Orthorhombic HfPbSiGeO8 from first principles

This crystal was modelled from SnGeO4 (Cmmm; itself made from SnO2 by substitution) by replacing 50% of the Ge by Si in an ordered pattern, then replacing 50% of the Sn by Hf in an ordered pattern, then replacing Sn by Pb.

PBEsol: plane-wave DFT (VASP), gave the structure
HSE06@PBE: hybrid DFT (GPAW), at the PBEsol geometry
SevenNet-0: machine-learned potential, relaxed for itself

Computing times, on virtual CPUs of a shared server
Method | k-points | One run
PBEsol (VASP) | 7×7×7 | not given
r2SCAN (VASP) | 7×7×7 | not given
HSE06@PBE (GPAW) | 4×4×4 | 5.4 min on 6 CPUs
SevenNet-0 | n/a | under 1 s on 1 CPU
One run is the wall time to compute the 12-atom cell from scratch, at fixed geometry with those k-points, plus any analysis of its bands, orbitals and charges, which differs between methods.

Spin-orbit coupling is left out of the properties listed below, though the crystal holds Pb.

data_HfPbSiGeO8
_symmetry_space_group_name_H-M 'Imm2'
_symmetry_Int_Tables_number 44
_cell_length_a 6.51
_cell_length_b 6.601
_cell_length_c 6.063
_cell_angle_alpha 90
_cell_angle_beta 90
_cell_angle_gamma 90
loop_
_atom_site_label
_atom_site_fract_x
_atom_site_fract_y
_atom_site_fract_z
O1 0 0.1807 0.765
O2 0 0.175 0.2372
O3 0.2816 0 0.4872
O4 0.2756 0 0.0124
Si1 0 0 0.9957
Ge1 0 0 0.5039
Hf1 0.5 0 0.2467
Pb1 0 0.5 0.2501

Property | Method and value
Band gap (eV) | PBEsol gives 0.71, HSE06@PBE gives 2.41
Formation energy (eV/atom) | PBEsol gives −2.152
Volume per atom (Å³) | PBEsol gives 10.86, SevenNet-0 gives 11.08
Bulk modulus (GPa) | SevenNet-0 gives 190
Harmonic-mean electron mass (m_e) | PBEsol gives 0.219
Harmonic-mean hole mass (m_e) | PBEsol gives 1.62

In PBEsol the gap is direct; the valence edge is mainly O p; the conduction edge is mainly Pb s, O p and O s.

At 0 K, SevenNet-0 finds no imaginary vibration at the zone centre.